Hexagonal La3NiSn from first principles

The starting structure is a calculated one from the Alexandria database (agm005839192).

Method
The geometry is from r2SCAN (our DFT code, 500 eV cutoff) under symmetry constraints. Single-point runs followed with the hybrid HSE06 (our DFT code). Values from PBEsol (our DFT code) and the machine-learned potential MACE-MPA-0 follow a separate relaxation.

Computing times, on virtual CPUs of a shared AMD EPYC server
Method | k-points | One run
r2SCAN (our DFT code) | 5×5×6 | 66 s on 1 CPU
r2SCAN (VASP) | 5×5×6 | not given
PBEsol (our DFT code) | 5×5×6 | 34 s on 1 CPU
v2-sregTM (VASP) | 5×5×6 | not given
r2SCAN+rVV10 (our DFT code) | 5×5×6 | 36 s on 1 CPU
HSE06 (our DFT code) | 5×5×6 | 61 s on 8 CPUs
HISS (our DFT code) | 5×5×6 | 65 s on 8 CPUs
MACE-MPA-0 | n/a | under 1 s on 1 CPU
PBEsol+DMFT (w2dynamics) | 6×6×6 | not given
One run is the wall time to compute the 10-atom cell from scratch, at fixed geometry with those k-points, plus any analysis of its bands, orbitals and charges, which differs between methods. DMFT's k-points and times are for primitive cells, which can have fewer atoms, and one run covers its bands and all the iterations of its loop.

The properties listed below are for a state with no moment on Ni. HSE06 tends to make a metal's bands too wide and its moments too large, so a GGA is often nearer to measurement. The density of states is a broadened average over interpolated bands, and can be 20% or more from the value at the Fermi level itself. A review of the runs doubts the density of states from r2SCAN (our DFT code), as the k-mesh, or the interpolation on it, may be too coarse.

Properties
Property | Method and value
Formation energy (eV/atom) | r2SCAN gives −0.495, PBEsol gives −0.460, MACE-MPA-0 gives −0.463
Volume per atom (Å³) | r2SCAN gives 28.59, PBEsol gives 27.03, MACE-MPA-0 gives 28.20
Bulk modulus (GPa) | PBEsol gives 49, MACE-MPA-0 gives 32
Density of states at E_F (states/eV per atom) | r2SCAN gives 1.02, HSE06 gives 0.76, PBEsol gives 1.08
Highest phonon at Γ (cm⁻¹) | PBEsol gives 163, MACE-MPA-0 gives 139

It has no band gap in r2SCAN. It has none in HSE06 or HISS either. Dynamical mean-field theory (PBEsol+DMFT in w2dynamics; U = 8.5 eV and J = 0.93 eV on Ni d; no 4f states) describes the paramagnet at 600 K. Such results depend on U and J. The paramagnet is a Fermi liquid. It has a mass enhancement of 1.1 and no large unscreened d moment.

Stability
At 0 K, PBEsol finds a vibration that is very soft or unstable.

Structure
The crystal is hexagonal (P63/mmc). Its primitive cell in POSCAR format:
La3NiSn
1.0
7.5598 0 0
-3.7799 6.547 0
0 0 5.7771
Ni Sn La
2 2 6
Direct
0 0 0.5
0 0 0
0.3333 0.6667 0.75
0.6667 0.3333 0.25
0.8176 0.6352 0.75
0.1824 0.3648 0.25
0.1824 0.8176 0.25
0.8176 0.1824 0.75
0.3648 0.1824 0.75
0.6352 0.8176 0.25